Relaxed structures: TiTaAl2

Films of TiTaAl2 with (110) faces were cut to different thicknesses. Each has the bulk's composition, and bare surfaces. Indices refer to the conventional cell of the ordered crystal (Pmmm). On the tetragonal axes of the simpler crystal in which Ti and Ta aren't told apart, (110) is of the type {101}. The in-plane lattice was held at the bulk's, and all atoms relaxed.

The (110) surface of TiTaAl2 (Pmmm), 4.6 Å film, relaxed in PBEsol (VASP):
8
Lattice="5.6135 0 0 0 4.9407 0 0 0 15.3134" pbc="T T F"
Al 1.399 3.371 6.357
Al 4.215 3.371 6.357
Ti 0 0.948 6.605
Ta 2.807 0.936 6.668
Ta 2.807 4.153 8.645
Ti 0 4.141 8.709
Al 1.399 1.718 8.956
Al 4.215 1.718 8.956

The (110) surface of TiTaAl2 (Pmmm), 6.9 Å film, relaxed in PBEsol (VASP):
12
Lattice="5.6135 0 0 0 4.9407 0 0 0 17.6269" pbc="T T F"
Al 1.414 3.31 6.393
Al 4.199 3.31 6.393
Ti 0 0.829 6.64
Ta 2.807 0.848 6.591
Al 1.413 1.746 8.813
Al 4.2 1.746 8.813
Ti 0 4.216 8.813
Ta 2.807 4.216 8.813
Ta 2.807 2.644 11.036
Ti 0 2.662 10.987
Al 1.414 0.182 11.234
Al 4.199 0.182 11.234

The (110) surface of TiTaAl2 (Pmmm), 9.3 Å film, relaxed in PBEsol (VASP):
16
Lattice="5.6135 0 0 0 4.9407 0 0 0 19.9403" pbc="T T F"
Al 1.408 3.332 6.365
Al 4.205 3.332 6.365
Ti 0 0.849 6.584
Ta 2.807 0.875 6.615
Al 1.394 1.741 8.819
Al 4.22 1.741 8.819
Ti 0 4.2 8.828
Ta 2.807 4.192 8.786
Al 1.394 0.154 11.122
Al 4.22 0.154 11.122
Ti 0 2.635 11.112
Ta 2.807 2.643 11.154
Ta 2.807 1.019 13.326
Ti 0 1.045 13.356
Al 1.408 3.503 13.576
Al 4.205 3.503 13.576
